Relaxed structures: SnGe3SSe3

Hydrostatic pressure was applied to SnGe3SSe3. The atoms and the lattice relaxed at each pressure.

SnGe3SSe3 (Pmm2), at 2 GPa, relaxed in PBEsol (VASP):
{"group": "Pmm2", "cell": {"a": 3.903, "b": 5.584, "c": 7.937}, "sites": [["Ge", "1a", 0, 0, 0], ["Ge", "1d", 0.5, 0.5, 0.2575], ["Ge", "1d", 0.5, 0.5, 0.7646], ["S", "1c", 0.5, 0, 0.7569], ["Se", "1b", 0, 0.5, 0.4857], ["Se", "1b", 0, 0.5, 0.9882], ["Se", "1c", 0.5, 0, 0.2296], ["Sn", "1a", 0, 0, 0.5176]]}

SnGe3SSe3 (Pmm2), at 4 GPa, relaxed in PBEsol (VASP):
{"group": "Pmm2", "cell": {"a": 3.877, "b": 5.532, "c": 7.827}, "sites": [["Ge", "1a", 0, 0, 0.9974], ["Ge", "1d", 0.5, 0.5, 0.2542], ["Ge", "1d", 0.5, 0.5, 0.761], ["S", "1c", 0.5, 0, 0.7593], ["Se", "1b", 0, 0.5, 0.4897], ["Se", "1b", 0, 0.5, 0.9913], ["Se", "1c", 0.5, 0, 0.2319], ["Sn", "1a", 0, 0, 0.5152]]}

SnGe3SSe3 (Pmm2), at 8 GPa, relaxed in PBEsol (VASP):
{"group": "Pmm2", "cell": {"a": 3.827, "b": 5.442, "c": 7.675}, "sites": [["Ge", "1a", 0, 0, 0.993], ["Ge", "1d", 0.5, 0.5, 0.2481], ["Ge", "1d", 0.5, 0.5, 0.7552], ["S", "1c", 0.5, 0, 0.7632], ["Se", "1b", 0, 0.5, 0.4968], ["Se", "1b", 0, 0.5, 0.9967], ["Se", "1c", 0.5, 0, 0.2354], ["Sn", "1a", 0, 0, 0.5115]]}
